Relaxed structures: PbZn3TeSSe2

In PbZn3TeSSe2, every Zn atom was replaced by Be, Mg or Cd. Each began in the structure of PbZn3TeSSe2, and the atoms and the lattice relaxed within its symmetry.

PbZn3TeSSe2 (Cm), relaxed in r2SCAN (our DFT code):
{"group": "Cm", "cell": {"a": 8.116, "b": 8.521, "c": 6.028, "beta": 97.52}, "sites": [["Pb", "2a", 0.0775, 0, 0.0596], ["S", "2a", 0.2637, 0, 0.6874], ["Se", "4b", 0.4686, 0.2193, 0.2586], ["Te", "2a", 0.2542, 0.5, 0.7573], ["Zn", "2a", 0.4885, 0, 0.9825], ["Zn", "4b", 0.2394, 0.2439, 0.498]]}

PbZn3TeSSe2 (Cm), relaxed in PBEsol+D3(BJ) (GPAW):
{"group": "Cm", "cell": {"a": 7.891, "b": 8.375, "c": 5.86, "beta": 97.91}, "sites": [["Pb", "2a", 0.095, 0, 0.0782], ["S", "2a", 0.2563, 0, 0.682], ["Se", "4b", 0.4616, 0.2181, 0.2513], ["Te", "2a", 0.2639, 0.5, 0.7646], ["Zn", "2a", 0.4918, 0, 0.9726], ["Zn", "4b", 0.2349, 0.2493, 0.5]]}

PbBe3TeSSe2 (Cm), relaxed in PBEsol (our DFT code):
{"group": "Cm", "cell": {"a": 7.62, "b": 7.935, "c": 5.639, "beta": 98.3}, "sites": [["Be", "2a", 0.4795, 0, 0.9863], ["Be", "4b", 0.2404, 0.2375, 0.4943], ["Pb", "2a", 0.0829, 0, 0.0591], ["S", "2a", 0.2745, 0, 0.6763], ["Se", "4b", 0.4694, 0.2123, 0.2701], ["Te", "2a", 0.2434, 0.5, 0.7496]]}

PbBe3TeSSe2 (Cm), relaxed in PBEsol+D3(BJ) (GPAW):
{"group": "Cm", "cell": {"a": 7.534, "b": 7.851, "c": 5.579, "beta": 98.43}, "sites": [["Be", "2a", 0.4805, 0, 0.9854], ["Be", "4b", 0.2395, 0.2393, 0.4946], ["Pb", "2a", 0.0865, 0, 0.0612], ["S", "2a", 0.2735, 0, 0.6746], ["Se", "4b", 0.4679, 0.2126, 0.2689], ["Te", "2a", 0.2449, 0.5, 0.7517]]}

PbMg3TeSSe2 (Cm), relaxed in PBEsol (our DFT code):
{"group": "Cm", "cell": {"a": 8.325, "b": 8.831, "c": 6.248, "beta": 97.7}, "sites": [["Mg", "2a", 0.4887, 0, 0.9897], ["Mg", "4b", 0.2433, 0.239, 0.4972], ["Pb", "2a", 0.068, 0, 0.0533], ["S", "2a", 0.2589, 0, 0.6976], ["Se", "4b", 0.4699, 0.2237, 0.2535], ["Te", "2a", 0.2578, 0.5, 0.7581]]}

PbMg3TeSSe2 (Cm), relaxed in PBEsol+D3(BJ) (GPAW):
{"group": "Cm", "cell": {"a": 8.141, "b": 8.741, "c": 6.146, "beta": 98.4}, "sites": [["Mg", "2a", 0.4924, 0, 0.985], ["Mg", "4b", 0.2404, 0.2423, 0.4988], ["Pb", "2a", 0.0811, 0, 0.0662], ["S", "2a", 0.2537, 0, 0.6936], ["Se", "4b", 0.4635, 0.223, 0.2476], ["Te", "2a", 0.2652, 0.5, 0.7624]]}

PbCd3TeSSe2 (Cm), relaxed in PBEsol (our DFT code):
{"group": "Cm", "cell": {"a": 8.425, "b": 8.939, "c": 6.306, "beta": 97.17}, "sites": [["Cd", "2a", 0.4965, 0, 0.98], ["Cd", "4b", 0.2366, 0.2476, 0.5008], ["Pb", "2a", 0.0805, 0, 0.064], ["S", "2a", 0.2513, 0, 0.699], ["Se", "4b", 0.4646, 0.2278, 0.2443], ["Te", "2a", 0.2693, 0.5, 0.7669]]}

PbCd3TeSSe2 (Cm), relaxed in PBEsol+D3(BJ) (GPAW):
{"group": "Cm", "cell": {"a": 8.213, "b": 8.825, "c": 6.163, "beta": 97.69}, "sites": [["Cd", "2a", 0.0021, 0.5, 0.9709], ["Cd", "4b", 0.2301, 0.2538, 0.5036], ["Pb", "2a", 0.1011, 0, 0.0844], ["S", "2a", 0.2445, 0, 0.6933], ["Se", "4b", 0.4551, 0.2279, 0.2346], ["Te", "2a", 0.2819, 0.5, 0.7748]]}

PbCd3TeSSe2 (Cm), held on the lattice of PbZn3TeSSe2, relaxed in r2SCAN (our DFT code):
{"group": "Cm", "cell": {"a": 8.116, "b": 8.521, "c": 6.028, "beta": 97.52}, "sites": [["Cd", "2a", 0.005, 0.5, 0.9544], ["Cd", "4b", 0.2214, 0.2641, 0.5037], ["Pb", "2a", 0.1203, 0, 0.1003], ["S", "2a", 0.2398, 0, 0.6866], ["Se", "4b", 0.4479, 0.2277, 0.2305], ["Te", "2a", 0.2965, 0.5, 0.7903]]}

PbCd3TeSSe2 (Cm), held on the lattice of PbZn3TeSSe2, relaxed in PBEsol (our DFT code):
{"group": "Cm", "cell": {"a": 8.019, "b": 8.464, "c": 5.96, "beta": 97.69}, "sites": [["Cd", "2a", 0.006, 0.5, 0.9486], ["Cd", "4b", 0.2182, 0.2672, 0.5053], ["Pb", "2a", 0.1307, 0, 0.1106], ["S", "2a", 0.2358, 0, 0.6841], ["Se", "4b", 0.4442, 0.2288, 0.2253], ["Te", "2a", 0.3027, 0.5, 0.7955]]}

PbCd3TeSSe2 (Cm), held on the lattice of PbZn3TeSSe2, relaxed in PBEsol+D3(BJ) (GPAW):
{"group": "Cm", "cell": {"a": 7.892, "b": 8.375, "c": 5.861, "beta": 97.9}, "sites": [["Cd", "2a", 0.0088, 0.5, 0.9435], ["Cd", "4b", 0.2146, 0.2708, 0.5075], ["Pb", "2a", 0.1382, 0, 0.119], ["S", "2a", 0.2329, 0, 0.6812], ["Se", "4b", 0.4405, 0.2297, 0.2209], ["Te", "2a", 0.3098, 0.5, 0.7994]]}
